Relaxed structures: NbWAl10

In NbWAl10, one Al atom in 40 (site 2 of 5) was replaced by Si, Cd or Hg. All runs used one cell of 48 atoms, in which the atoms and the lattice relaxed.

Si substituting for Al (site 2 of 5) in NbWAl10 (P312), 1 in 40, relaxed in r2SCAN (VASP):
{"group": "P312", "cell": {"a": 9.793, "c": 8.917}, "sites": [["Al", "1b", 0, 0, 0.5], ["Al", "1c", "1/3", "2/3", 0], ["Al", "1f", "2/3", "1/3", 0.5], ["Al", "3j", 0.3356, 0.1678, 0], ["Al", "3j", 0.5001, 0.0002, 0], ["Al", "3k", 0.0004, 0.5002, 0.5], ["Al", "3k", 0.1665, 0.3331, 0.5], ["Al", "6l", 0.001, 0.1666, 0.2486], ["Al", "6l", 0.0029, 0.3345, 0.7512], ["Al", "6l", 0.1657, 0.4959, 0.2481], ["Al", "6l", 0.5034, 0.1686, 0.2489], ["Nb", "1d", "1/3", "2/3", 0.5], ["Nb", "3k", 0.3337, 0.1668, 0.5], ["Si", "1a", 0, 0, 0], ["W", "1e", "2/3", "1/3", 0], ["W", "3j", 0.1626, 0.3251, 0]]}

Si substituting for Al (site 2 of 5) in NbWAl10 (P312), 1 in 40, relaxed in PBEsol (VASP):
{"group": "P312", "cell": {"a": 9.811, "c": 8.923}, "sites": [["Al", "1b", 0, 0, 0.5], ["Al", "1c", "1/3", "2/3", 0], ["Al", "1f", "2/3", "1/3", 0.5], ["Al", "3j", 0.3354, 0.1677, 0], ["Al", "3j", 0.5002, 0.0003, 0], ["Al", "3k", 0.0005, 0.5002, 0.5], ["Al", "3k", 0.1666, 0.3331, 0.5], ["Al", "6l", 0.0006, 0.167, 0.2486], ["Al", "6l", 0.0026, 0.3337, 0.7512], ["Al", "6l", 0.1666, 0.4963, 0.248], ["Al", "6l", 0.503, 0.169, 0.2489], ["Nb", "1d", "1/3", "2/3", 0.5], ["Nb", "3k", 0.3336, 0.1668, 0.5], ["Si", "1a", 0, 0, 0], ["W", "1e", "2/3", "1/3", 0], ["W", "3j", 0.1625, 0.3251, 0]]}

Cd substituting for Al (site 2 of 5) in NbWAl10 (P312), 1 in 40, relaxed in r2SCAN (VASP):
{"group": "P312", "cell": {"a": 9.885, "c": 8.885}, "sites": [["Al", "1b", 0, 0, 0.5], ["Al", "1c", "1/3", "2/3", 0], ["Al", "1f", "2/3", "1/3", 0.5], ["Al", "3j", 0.0012, 0.5006, 0], ["Al", "3j", 0.3382, 0.1691, 0], ["Al", "3k", 0.0002, 0.5001, 0.5], ["Al", "3k", 0.1677, 0.3354, 0.5], ["Al", "6l", 0.003, 0.333, 0.752], ["Al", "6l", 0.0043, 0.1768, 0.2491], ["Al", "6l", 0.1665, 0.5, 0.2487], ["Al", "6l", 0.5038, 0.1689, 0.2489], ["Cd", "1a", 0, 0, 0], ["Nb", "1d", "1/3", "2/3", 0.5], ["Nb", "3k", 0.3325, 0.1662, 0.5], ["W", "1e", "2/3", "1/3", 0], ["W", "3j", 0.172, 0.3441, 0]]}

Cd substituting for Al (site 2 of 5) in NbWAl10 (P312), 1 in 40, relaxed in PBEsol (VASP):
{"group": "P312", "cell": {"a": 9.903, "c": 8.885}, "sites": [["Al", "1b", 0, 0, 0.5], ["Al", "1c", "1/3", "2/3", 0], ["Al", "1f", "2/3", "1/3", 0.5], ["Al", "3j", 0.0013, 0.5007, 0], ["Al", "3j", 0.3377, 0.1689, 0], ["Al", "3k", 0.0001, 0.5001, 0.5], ["Al", "3k", 0.1676, 0.3352, 0.5], ["Al", "6l", 0.0027, 0.3322, 0.7519], ["Al", "6l", 0.0038, 0.1772, 0.2487], ["Al", "6l", 0.1673, 0.5002, 0.2488], ["Al", "6l", 0.5034, 0.1695, 0.2489], ["Cd", "1a", 0, 0, 0], ["Nb", "1d", "1/3", "2/3", 0.5], ["Nb", "3k", 0.3324, 0.1662, 0.5], ["W", "1e", "2/3", "1/3", 0], ["W", "3j", 0.1719, 0.3438, 0]]}

Hg substituting for Al (site 2 of 5) in NbWAl10 (P312), 1 in 40, relaxed in r2SCAN (VASP):
{"group": "P312", "cell": {"a": 9.898, "c": 8.87}, "sites": [["Al", "1b", 0, 0, 0.5], ["Al", "1d", "1/3", "2/3", 0.5], ["Al", "1e", "2/3", "1/3", 0], ["Al", "3j", 0.1695, 0.3389, 0], ["Al", "3j", 0.5007, 0.0015, 0], ["Al", "3k", 0.3362, 0.1681, 0.5], ["Al", "3k", 0.5001, 0.0002, 0.5], ["Al", "6l", 0.1687, 0.504, 0.7512], ["Al", "6l", 0.1784, 0.0048, 0.751], ["Al", "6l", 0.3334, 0.0031, 0.2481], ["Al", "6l", 0.5004, 0.1668, 0.7516], ["Hg", "1a", 0, 0, 0], ["Nb", "1f", "2/3", "1/3", 0.5], ["Nb", "3k", 0.1662, 0.3325, 0.5], ["W", "1c", "1/3", "2/3", 0], ["W", "3j", 0.3446, 0.1723, 0]]}

Hg substituting for Al (site 2 of 5) in NbWAl10 (P312), 1 in 40, relaxed in PBEsol (VASP):
{"group": "P312", "cell": {"a": 9.914, "c": 8.873}, "sites": [["Al", "1b", 0, 0, 0.5], ["Al", "1c", "1/3", "2/3", 0], ["Al", "1f", "2/3", "1/3", 0.5], ["Al", "3j", 0.0015, 0.5008, 0], ["Al", "3j", 0.3385, 0.1692, 0], ["Al", "3k", 0.0002, 0.5001, 0.5], ["Al", "3k", 0.168, 0.3359, 0.5], ["Al", "6l", 0.0028, 0.3325, 0.7519], ["Al", "6l", 0.004, 0.1787, 0.2486], ["Al", "6l", 0.1676, 0.5005, 0.2486], ["Al", "6l", 0.5037, 0.1693, 0.2488], ["Hg", "1a", 0, 0, 0], ["Nb", "1d", "1/3", "2/3", 0.5], ["Nb", "3k", 0.3325, 0.1663, 0.5], ["W", "1e", "2/3", "1/3", 0], ["W", "3j", 0.1721, 0.3442, 0]]}
